Crystal record: YSc3Al4N8 (Cm)

The starting structure is that of YSc3N4 (I4/mmm), with half of the Sc replaced by Al and half of the Y replaced by Al in one ordered arrangement.

How was it computed?
The geometry is from HSE06 (our DFT code, 420 eV cutoff) under symmetry constraints. Values from the machine-learned potential PET-OMAD-S and r2SCAN+D3(BJ)-ATM (our DFT code) follow a separate relaxation.

Computing times, on virtual CPUs of a shared AMD EPYC server
Method | k-points | One run
HSE06 (our DFT code) | 6×6×3 | 1.9 min on 2 CPUs
r2SCAN (our DFT code) | 6×6×3 | 72 s on 1 CPU
r2SCAN+D3(BJ)-ATM (our DFT code) | 6×6×3 | 34 s on 1 CPU
DSH (our DFT code) | 3×3×2 | 58 s on 1 CPU
G0W0@r2SCAN (VASP) | 4×4×2 | not given
evGW0@PBEsol (VASP) | 3×3×1 | not given
PET-OMAD-S | n/a | under 1 s on 1 CPU
One run is the wall time to compute the 16-atom cell from scratch, at fixed geometry with those k-points, plus any analysis of its bands, orbitals and charges, which differs between methods. One run of DSH (our DFT code) leaves out the run for its permittivity.

Where are the atoms?
The crystal is monoclinic (Cm). Its primitive cell in fractional coordinates:
a, b, c = 5.351, 5.351, 8.467 Å; α, β, γ = 113.33°, 113.33°, 49.26°
N 0.5068 0.5068 0.992
N 0.2431 0.2431 0.1332
N 0.9979 0.9979 0.228
N 0.7415 0.7415 0.3581
N 0.4947 0.4947 0.5064
N 0.2656 0.2656 0.6237
N 0.0011 0.0011 0.7713
N 0.7439 0.7439 0.8835
Al 0.7405 0.7405 0.1178
Al 0.2523 0.2523 0.3711
Al 0.009 0.009 0.0051
Al 0.4989 0.4989 0.7555
Sc 0.5001 0.5001 0.2398
Sc 0.7544 0.7544 0.6332
Sc 0.2511 0.2511 0.8843
Y 0.9991 0.9991 0.4969

Y has 6 N at 2.23 to 2.33 Å; Sc has 6 N at 2.11 to 2.28 Å; Al has 6 N at 1.94 to 2.32 Å.

What is known of its stability?
At 0 K, PBEsol in our DFT code finds it unstable, with imaginary vibration at the zone centre (down to 105i cm⁻¹).

What does the calculation predict?
Property | Method and value
Formation energy (eV/atom) | HSE06 gives −1.507, PET-OMAD-S gives −1.552, r2SCAN+D3(BJ)-ATM gives −1.664
Mean electronic permittivity | r2SCAN+D3(BJ)-ATM gives 7.12